Relaxed structures: MgSe

The crystal structure of MgSe was changed from wurtzite to zinc blende or rocksalt. The composition was held, and the atoms and the lattice relaxed within each structure's symmetry.

MgSe (P63mc), relaxed in vdW-DF-cx (SIESTA):
{"group": "P6_3mc", "cell": {"a": 4.269, "c": 6.856}, "sites": [["Mg", "2b", "1/3", "2/3", 0.4999], ["Se", "2b", "1/3", "2/3", 0.1198]]}

MgSe (F-43m), relaxed in vdW-DF-cx (SIESTA):
{"group": "F-43m", "cell": {"a": 6.006}, "sites": [["Mg", "4a", 0, 0, 0], ["Se", "4d", 0.25, 0.25, 0.75]]}
